Computed properties of Ti2Ta2Co3RuAl8 (Fmm2)

This crystal was modelled from TiTaCo2Al4 (P4mm; itself made from TiTaAl6 by substitution) by replacing 25% of the Co by Ru in an ordered pattern.

How was it computed?
r2SCAN: meta-GGA DFT (VASP), gave the structure
PBEsol: plane-wave DFT (VASP), relaxed for itself
PET-OMat-S: machine-learned potential, relaxed for itself

Computing times, on virtual CPUs of a shared Intel Xeon server
Method | k-points | One run
r2SCAN (VASP) | 6×6×6 | not given
r2SCAN (GPAW) | 6×6×6 | 15 min on 8 CPUs
PBEsol (VASP) | 6×6×6 | not given
PET-OMat-S | n/a | under 1 s on 1 CPU
One run is the wall time to compute the 16-atom cell from scratch, at fixed geometry with those k-points, plus any analysis of its bands, orbitals and charges, which differs between methods.

The properties listed below are for a state with no moment on Co. The density of states is a broadened average over interpolated bands, and can be 20% or more from the value at the Fermi level itself.

Where are the atoms?
Orthorhombic, Fmm2 (No. 42), with a = 7.745 Å, b = 7.781 Å, c = 15.662 Å
Al 8d (0.250, 0, 0.2272), 8c (0, 0.246, 0.0220), 8b (1/4, 1/4, 0.3750), 4a (0, 0, 0.3757), 4a (0, 0, 0.8741)
Ti 8d (0.247, 0, 0.0168)
Ru 4a (0, 0, 0.6228)
Co 4a (0, 0, 0.1246), 8b (1/4, 1/4, 0.1247)
Ta 8c (0, 0.246, 0.2357)

What does the calculation predict?
Method | Formation energy (eV/atom) | Volume per atom (Å³) | Bulk modulus (GPa) | Density of states within 0.4 eV of E_F (states/eV per atom)
r2SCAN | −0.315 | 14.75 | n/a | 0.63
PBEsol | −0.332 | 14.63 | n/a | 0.69
PET-OMat-S | −0.348 | 14.98 | 125 | n/a

It has no band gap in r2SCAN.

What is known of its stability?
At 0 K, PET-OMat-S finds no imaginary vibration in a supercell of 64 atoms. Its r2SCAN energy of mixing from TiTaCo2Al4 and TiTaRu2Al4 in the P4mm structure is +6 meV/atom.